Relaxed structures: MgSiO3

Shear strain was applied to MgSiO3 between [11-20] and [0001]. The strain is the decrease of the right angle between them, in hundredths of a radian. Only the atoms relaxed in the strained cells.

MgSiO3 (R-3), +2.25% shear strain between [11-20] and [0001], relaxed in HSE06:
{"group": "P-1", "cell": {"a": 4.724, "b": 4.724, "c": 5.234, "alpha": 89.44, "beta": 63.8, "gamma": 60.0}, "sites": [["Mg", "2i", 0.2772, 0.8622, 0.5807], ["O", "2i", 0.1549, 0.2985, 0.7808], ["O", "2i", 0.2368, 0.0593, 0.2201], ["O", "2i", 0.484, 0.4534, 0.2211], ["Si", "2i", 0.3158, 0.3424, 0.0253]]}

MgSiO3 (R-3), +2.25% shear strain between [11-20] and [0001], relaxed in PBEsol:
{"group": "P-1", "cell": {"a": 4.746, "b": 4.746, "c": 5.249, "alpha": 89.45, "beta": 63.74, "gamma": 60.0}, "sites": [["Mg", "2i", 0.2772, 0.8622, 0.5809], ["O", "2i", 0.156, 0.2981, 0.7795], ["O", "2i", 0.2362, 0.0594, 0.2212], ["O", "2i", 0.4829, 0.4543, 0.2225], ["Si", "2i", 0.3153, 0.3426, 0.0261]]}

MgSiO3 (R-3), +2.25% shear strain between [11-20] and [0001], relaxed in r2SCAN:
{"group": "P-1", "cell": {"a": 4.731, "b": 4.731, "c": 5.236, "alpha": 89.45, "beta": 63.77, "gamma": 60.0}, "sites": [["Mg", "2i", 0.2783, 0.8617, 0.5792], ["O", "2i", 0.1554, 0.2978, 0.7801], ["O", "2i", 0.2357, 0.0598, 0.2207], ["O", "2i", 0.4839, 0.4532, 0.2218], ["Si", "2i", 0.3149, 0.3428, 0.0266]]}

MgSiO3 (R-3), +2.25% shear strain between [11-20] and [0001], relaxed in r2SCAN+D3(BJ):
{"group": "P-1", "cell": {"a": 4.717, "b": 4.717, "c": 5.214, "alpha": 89.45, "beta": 63.73, "gamma": 60.0}, "sites": [["Mg", "2i", 0.2789, 0.8614, 0.5784], ["O", "2i", 0.1558, 0.2973, 0.7794], ["O", "2i", 0.2349, 0.06, 0.2212], ["O", "2i", 0.4837, 0.4532, 0.2224], ["Si", "2i", 0.3147, 0.3429, 0.0269]]}

MgSiO3 (R-3), +4.5% shear strain between [11-20] and [0001], relaxed in HSE06:
{"group": "P-1", "cell": {"a": 4.724, "b": 4.724, "c": 5.189, "alpha": 88.88, "beta": 64.17, "gamma": 60.01}, "sites": [["Mg", "2i", 0.2743, 0.8646, 0.5815], ["O", "2i", 0.1515, 0.3006, 0.7817], ["O", "2i", 0.2391, 0.0568, 0.22], ["O", "2i", 0.4845, 0.4524, 0.2222], ["Si", "2i", 0.3152, 0.3429, 0.0252]]}

MgSiO3 (R-3), +4.5% shear strain between [11-20] and [0001], relaxed in PBEsol:
{"group": "P-1", "cell": {"a": 4.746, "b": 4.746, "c": 5.203, "alpha": 88.88, "beta": 64.12, "gamma": 60.01}, "sites": [["Mg", "2i", 0.2744, 0.8644, 0.5817], ["O", "2i", 0.1527, 0.3002, 0.7805], ["O", "2i", 0.2385, 0.0569, 0.2209], ["O", "2i", 0.4832, 0.4535, 0.2236], ["Si", "2i", 0.3147, 0.3432, 0.026]]}

MgSiO3 (R-3), +4.5% shear strain between [11-20] and [0001], relaxed in r2SCAN:
{"group": "P-1", "cell": {"a": 4.731, "b": 4.731, "c": 5.191, "alpha": 88.88, "beta": 64.14, "gamma": 60.01}, "sites": [["Mg", "2i", 0.2756, 0.8639, 0.58], ["O", "2i", 0.1521, 0.2999, 0.781], ["O", "2i", 0.2379, 0.0574, 0.2205], ["O", "2i", 0.4843, 0.4524, 0.2228], ["Si", "2i", 0.3143, 0.3434, 0.0264]]}

MgSiO3 (R-3), +4.5% shear strain between [11-20] and [0001], relaxed in r2SCAN+D3(BJ):
{"group": "P-1", "cell": {"a": 4.717, "b": 4.717, "c": 5.169, "alpha": 88.88, "beta": 64.11, "gamma": 60.01}, "sites": [["Mg", "2i", 0.2762, 0.8636, 0.5792], ["O", "2i", 0.1527, 0.2994, 0.7803], ["O", "2i", 0.237, 0.0576, 0.2209], ["O", "2i", 0.484, 0.4525, 0.2235], ["Si", "2i", 0.3141, 0.3435, 0.0268]]}

MgSiO3 (R-3), +6.75% shear strain between [11-20] and [0001], relaxed in HSE06:
{"group": "P-1", "cell": {"a": 4.724, "b": 4.724, "c": 5.144, "alpha": 64.55, "beta": 88.32, "gamma": 60.03}, "sites": [["Mg", "2i", 0.1328, 0.7291, 0.4169], ["O", "2i", 0.0544, 0.2414, 0.2199], ["O", "2i", 0.3029, 0.1478, 0.7827], ["O", "2i", 0.4515, 0.4849, 0.2232], ["Si", "2i", 0.3436, 0.3146, 0.0249]]}

MgSiO3 (R-3), +6.75% shear strain between [11-20] and [0001], relaxed in PBEsol:
{"group": "P-1", "cell": {"a": 4.747, "b": 4.747, "c": 5.158, "alpha": 88.32, "beta": 64.49, "gamma": 60.03}, "sites": [["Mg", "2i", 0.2711, 0.867, 0.5832], ["O", "2i", 0.1491, 0.3024, 0.7814], ["O", "2i", 0.2408, 0.0545, 0.2206], ["O", "2i", 0.4833, 0.4529, 0.2248], ["Si", "2i", 0.3141, 0.3438, 0.0257]]}

MgSiO3 (R-3), +6.75% shear strain between [11-20] and [0001], relaxed in r2SCAN:
{"group": "P-1", "cell": {"a": 4.731, "b": 4.731, "c": 5.146, "alpha": 88.32, "beta": 64.52, "gamma": 60.03}, "sites": [["Mg", "2i", 0.2723, 0.8664, 0.5814], ["O", "2i", 0.1486, 0.3021, 0.7819], ["O", "2i", 0.24, 0.0552, 0.2203], ["O", "2i", 0.4846, 0.4517, 0.2239], ["Si", "2i", 0.3137, 0.3441, 0.0262]]}

MgSiO3 (R-3), +6.75% shear strain between [11-20] and [0001], relaxed in r2SCAN+D3(BJ):
{"group": "P-1", "cell": {"a": 4.717, "b": 4.717, "c": 5.125, "alpha": 88.32, "beta": 64.48, "gamma": 60.03}, "sites": [["Mg", "2i", 0.273, 0.866, 0.5806], ["O", "2i", 0.1492, 0.3016, 0.7811], ["O", "2i", 0.2392, 0.0553, 0.2206], ["O", "2i", 0.4842, 0.4519, 0.2246], ["Si", "2i", 0.3135, 0.3442, 0.0265]]}
